Crystal record: Ti3Nb2C2N3 (Imm2)

The starting structure is that of TiN (Fm-3m), with 2/5 of the N replaced by C and 2/5 of the Ti replaced by Nb in one ordered arrangement.

How was it computed?
The geometry is from r2SCAN (VASP, 520 eV cutoff) under symmetry constraints. Values from PBEsol (Quantum ESPRESSO) and the machine-learned potential MACE-MPA-0 follow a separate relaxation.

Computing times, on virtual CPUs of a shared server
Method | k-points | One run
r2SCAN (VASP) | 11×11×11 | not given
r2SCAN (GPAW) | 11×11×11 | 58 min on 8 CPUs
PBEsol (Quantum ESPRESSO) | 11×11×11 | not given
LAK (VASP) | 11×11×11 | not given
MACE-MPA-0 | n/a | under 1 s on 1 CPU
One run is the wall time to compute the 10-atom cell from scratch, at fixed geometry with those k-points, plus any analysis of its bands, orbitals and charges, which differs between methods.

The density of states is a broadened average over interpolated bands, and can be 20% or more from the value at the Fermi level itself. The formation energy's elemental references include diamond-cubic C. The k-mesh alone can make changes of about 3% in the density of states, so its trend here is hardly resolved.

Where are the atoms?
The crystal is orthorhombic (Imm2). Its primitive cell in POSCAR format:
Ti3Nb2C2N3
1.0
-3.0708 0 0
0 -4.341 0
1.5354 2.1705 7.7105
C N Ti Nb
2 3 3 2
Direct
0.9996 0.4996 0.9991
0.6032 0.1032 0.2063
0.1978 0.6978 0.3955
0.8002 0.3002 0.6003
0.3985 0.8985 0.797
0.6002 0.6002 0.2003
0.1983 0.1983 0.3967
0.4014 0.4014 0.8029
0.0024 0.0024 0.0049
0.7985 0.7985 0.5969

What does the calculation predict?
Formation energy (eV/atom): r2SCAN gives −1.371, PBEsol gives −1.335, MACE-MPA-0 gives −1.197
Volume per atom (Å³): r2SCAN gives 10.28, PBEsol gives 10.03, MACE-MPA-0 gives 10.33
Bulk modulus (GPa): MACE-MPA-0 gives 280
Density of states at E_F (states/eV per atom): r2SCAN gives 0.40, PBEsol gives 0.39

It has no band gap in r2SCAN, and the states at the Fermi level are mainly Ti d and Nb d.

What is known of its stability?
At 0 K, MACE-MPA-0 finds no imaginary vibration in a supercell of 80 atoms.